Relaxed structures: K2YBiS4

One point defect at a time was put into K2YBiS4: K vacancy (site 1 of 2); Y-on-Bi antisite; Y interstitial. The perfect cell has 32 atoms. Its lattice was held, and the atoms relaxed.

K2YBiS4 (P2/m), relaxed in r2SCAN+D3(BJ)-ATM (our DFT code):
{"group": "P2/m", "cell": {"a": 7.079, "b": 4.062, "c": 7.645, "beta": 107.74}, "sites": [["Bi", "1g", 0.5, 0, 0.5], ["K", "1a", 0, 0, 0], ["K", "1e", 0.5, 0.5, 0], ["S", "2m", 0.2287, 0, 0.7059], ["S", "2n", 0.2558, 0.5, 0.2896], ["Y", "1f", 0, 0.5, 0.5]]}

A neutral K vacancy (site 1 of 2) in K2YBiS4 (P2/m), 32-atom cell, relaxed in r2SCAN (our DFT code):
{"group": "C2/m", "cell": {"a": 14.228, "b": 16.331, "c": 8.744, "beta": 123.08}, "sites": [["Bi", "2c", 0, 0, 0.5], ["Bi", "2d", 0, 0.5, 0.5], ["Bi", "4h", 0, 0.247, 0.5], ["K", "2b", 0, 0.5, 0], ["K", "4g", 0, 0.2455, 0], ["K", "8j", 0.2441, 0.1223, 0.0001], ["S", "4i", 0.2339, 0.5, 0.6974], ["S", "4i", 0.2373, 0, 0.7045], ["S", "8j", 0.0167, 0.3756, 0.2901], ["S", "8j", 0.0194, 0.1262, 0.2974], ["S", "8j", 0.2371, 0.2497, 0.7039], ["Y", "8j", 0.2495, 0.3753, 0.499]]}

A neutral K vacancy (site 1 of 2) in K2YBiS4 (P2/m), 32-atom cell, relaxed in PBEsol (our DFT code):
{"group": "C2/m", "cell": {"a": 14.089, "b": 16.158, "c": 8.664, "beta": 123.08}, "sites": [["Bi", "2c", 0, 0, 0.5], ["Bi", "2d", 0, 0.5, 0.5], ["Bi", "4h", 0, 0.2474, 0.5], ["K", "2b", 0, 0.5, 0], ["K", "4g", 0, 0.2454, 0], ["K", "8j", 0.2439, 0.1223, 0.0002], ["S", "4i", 0.2348, 0.5, 0.6978], ["S", "4i", 0.2376, 0, 0.7051], ["S", "8j", 0.0168, 0.3753, 0.2891], ["S", "8j", 0.0197, 0.1259, 0.2963], ["S", "8j", 0.2374, 0.2498, 0.7042], ["Y", "8j", 0.2494, 0.3753, 0.4988]]}

A neutral K vacancy (site 1 of 2) in K2YBiS4 (P2/m), 32-atom cell, relaxed in r2SCAN+D3(BJ)-ATM (our DFT code):
{"group": "C2/m", "cell": {"a": 14.159, "b": 16.248, "c": 8.693, "beta": 123.12}, "sites": [["Bi", "2c", 0, 0, 0.5], ["Bi", "2d", 0, 0.5, 0.5], ["Bi", "4h", 0, 0.2469, 0.5], ["K", "2b", 0, 0.5, 0], ["K", "4g", 0, 0.2457, 0], ["K", "8j", 0.2443, 0.1223, 0.0001], ["S", "4i", 0.2348, 0.5, 0.6995], ["S", "4i", 0.2379, 0, 0.7058], ["S", "8j", 0.0162, 0.3754, 0.2888], ["S", "8j", 0.0189, 0.1259, 0.2953], ["S", "8j", 0.2375, 0.2496, 0.7053], ["Y", "8j", 0.2496, 0.3754, 0.4994]]}

A neutral Y-on-Bi antisite in K2YBiS4 (P2/m), 32-atom cell, relaxed in r2SCAN (our DFT code):
{"group": "C2/m", "cell": {"a": 14.228, "b": 16.331, "c": 8.744, "beta": 123.08}, "sites": [["Bi", "2d", 0, 0.5, 0.5], ["Bi", "4h", 0, 0.2492, 0.5], ["K", "2a", 0, 0, 0], ["K", "2b", 0, 0.5, 0], ["K", "4g", 0, 0.2477, 0], ["K", "8j", 0.249, 0.375, 0.9992], ["S", "4i", 0.233, 0, 0.7016], ["S", "4i", 0.2383, 0.5, 0.7041], ["S", "8j", 0.0161, 0.1224, 0.2955], ["S", "8j", 0.0181, 0.3751, 0.2911], ["S", "8j", 0.2385, 0.2505, 0.7043], ["Y", "2c", 0, 0, 0.5], ["Y", "8j", 0.2497, 0.1247, 0.501]]}

A neutral Y-on-Bi antisite in K2YBiS4 (P2/m), 32-atom cell, relaxed in PBEsol (our DFT code):
{"group": "C2/m", "cell": {"a": 14.089, "b": 16.158, "c": 8.664, "beta": 123.08}, "sites": [["Bi", "2d", 0, 0.5, 0.5], ["Bi", "4h", 0, 0.2493, 0.5], ["K", "2a", 0, 0, 0], ["K", "2b", 0, 0.5, 0], ["K", "4g", 0, 0.2475, 0], ["K", "8j", 0.249, 0.375, 0.9994], ["S", "4i", 0.2331, 0, 0.7019], ["S", "4i", 0.2388, 0.5, 0.7046], ["S", "8j", 0.016, 0.1221, 0.2949], ["S", "8j", 0.0183, 0.375, 0.2904], ["S", "8j", 0.239, 0.2506, 0.7048], ["Y", "2c", 0, 0, 0.5], ["Y", "8j", 0.2495, 0.1246, 0.5009]]}

A neutral Y-on-Bi antisite in K2YBiS4 (P2/m), 32-atom cell, relaxed in vdW-DF3-opt2 (Quantum ESPRESSO):
{"group": "C2/m", "cell": {"a": 14.14, "b": 16.221, "c": 8.665, "beta": 123.2}, "sites": [["Bi", "2d", 0, 0.5, 0.5], ["Bi", "4h", 0, 0.2492, 0.5], ["K", "2a", 0, 0, 0], ["K", "2b", 0, 0.5, 0], ["K", "4g", 0, 0.2471, 0], ["K", "8j", 0.2489, 0.3749, 0.9992], ["S", "4i", 0.2337, 0, 0.7038], ["S", "4i", 0.2399, 0.5, 0.7069], ["S", "8j", 0.0154, 0.1218, 0.2926], ["S", "8j", 0.0177, 0.375, 0.2875], ["S", "8j", 0.2402, 0.2506, 0.7072], ["Y", "2c", 0, 0, 0.5], ["Y", "8j", 0.2495, 0.1246, 0.501]]}

A neutral Y-on-Bi antisite in K2YBiS4 (P2/m), 32-atom cell, relaxed in r2SCAN+D3(BJ)-ATM (our DFT code):
{"group": "C2/m", "cell": {"a": 14.159, "b": 16.248, "c": 8.693, "beta": 123.12}, "sites": [["Bi", "2d", 0, 0.5, 0.5], ["Bi", "4h", 0, 0.2493, 0.5], ["K", "2a", 0, 0, 0], ["K", "2b", 0, 0.5, 0], ["K", "4g", 0, 0.2476, 0], ["K", "8j", 0.249, 0.3749, 0.9993], ["S", "4i", 0.2335, 0, 0.703], ["S", "4i", 0.2388, 0.5, 0.7056], ["S", "8j", 0.0156, 0.1224, 0.2941], ["S", "8j", 0.0176, 0.375, 0.2896], ["S", "8j", 0.239, 0.2505, 0.7058], ["Y", "2c", 0, 0, 0.5], ["Y", "8j", 0.2497, 0.1247, 0.501]]}

A neutral Y interstitial in K2YBiS4 (P2/m), 32-atom cell, spin-polarized, relaxed in r2SCAN (our DFT code):
33
Lattice="4.7716 0 7.3271 -7.1141 8.1657 -0.001 -7.1141 -8.1657 -0.001" pbc="T T T"
K -7.477 4.391 0.037
K -10.633 -1.926 0.128
K -7.055 0.199 0.102
K -10.689 2.101 0.09
K -7.227 -4.032 0.151
K -3.771 -2.223 0.167
K -14.026 0.042 0.151
Bi -4.608 3.066 0.343
S -6.037 -6.015 2.217
S -9.451 0.112 2.234
S -2.34 -4.044 2.271
S -6.013 -1.913 2.261
S -5.979 6.209 2.257
S -2.333 -0.005 2.426
S -2.299 4.184 2.408
S -5.961 2.022 2.458
Bi -4.811 -8.097 3.612
Y -4.746 4.175 3.675
Bi -4.722 -3.992 3.775
Y -1.195 -2.037 3.813
Y -8.341 -1.898 3.759
Y -8.309 2.115 3.807
Y -1.211 2.124 3.843
Bi -4.72 0.024 3.872
S -3.436 -5.968 5.236
S -7.133 -3.908 5.176
S -0.091 -0.018 5.182
S -7.081 4.123 5.242
S -3.625 6.268 5.242
S -7.175 0.067 5.312
S -3.551 2.204 5.283
S -3.474 -2.042 5.369
K 2.058 0.61 6.984

A neutral Y interstitial in K2YBiS4 (P2/m), 32-atom cell, spin-polarized, relaxed in PBEsol (our DFT code):
33
Lattice="4.7266 0 7.2608 -7.0445 8.0791 -0.0026 -7.0445 -8.0791 -0.0026" pbc="T T T"
K -7.388 4.322 0.039
K -7.176 -4.003 0.138
K -10.526 -1.869 0.12
K -6.983 0.197 0.098
K -10.592 2.079 0.086
K -3.739 -2.216 0.163
K -13.874 0.033 0.151
Bi -4.497 3.075 0.354
S -5.99 -5.941 2.198
S -2.322 -4.002 2.247
S -5.967 -1.904 2.23
S -9.352 0.115 2.202
S -5.925 6.127 2.227
S -2.294 0.001 2.409
S -5.898 2.011 2.403
S -2.287 4.121 2.377
Bi -4.755 -7.999 3.588
Y -4.71 4.135 3.645
Bi -4.688 -3.944 3.73
Y -8.274 -1.881 3.719
Y -1.176 -2.019 3.775
Bi -4.671 0.023 3.835
Y -8.218 2.09 3.756
Y -1.202 2.102 3.827
S -7.08 -3.853 5.144
S -3.402 -5.926 5.178
S -0.085 -0.015 5.15
S -3.527 2.178 5.24
S -7.015 4.071 5.196
S -3.59 6.195 5.201
S -3.433 -2.014 5.323
S -7.105 0.066 5.253
K 2.04 0.603 6.933

A neutral Y interstitial in K2YBiS4 (P2/m), 32-atom cell, spin-polarized, relaxed in r2SCAN+D3(BJ)-ATM (our DFT code):
33
Lattice="4.7484 0 7.282 -7.0793 8.1242 -0.001 -7.0793 -8.1242 -0.001" pbc="T T T"
K -7.427 4.362 0.039
K -7.184 -4.01 0.148
K -10.584 -1.914 0.128
K -7.025 0.197 0.1
K -10.639 2.093 0.09
K -3.746 -2.211 0.164
K -13.966 0.045 0.15
Bi -4.566 3.045 0.339
S -6.008 -5.981 2.195
S -2.331 -4.025 2.248
S -5.984 -1.901 2.235
S -9.407 0.114 2.208
S -5.953 6.176 2.231
S -2.321 -0.003 2.41
S -5.937 2.007 2.433
S -2.284 4.162 2.382
Bi -4.786 -8.05 3.588
Y -4.725 4.153 3.648
Bi -4.702 -3.967 3.748
Y -8.304 -1.886 3.733
Y -1.189 -2.029 3.79
Y -8.269 2.103 3.784
Y -1.205 2.115 3.824
Bi -4.699 0.024 3.854
S -3.424 -5.936 5.213
S -7.1 -3.878 5.151
S -0.093 -0.02 5.16
S -7.046 4.099 5.22
S -3.608 6.235 5.217
S -3.458 -2.03 5.349
S -7.141 0.067 5.291
S -3.537 2.195 5.261
K 2.053 0.589 6.941
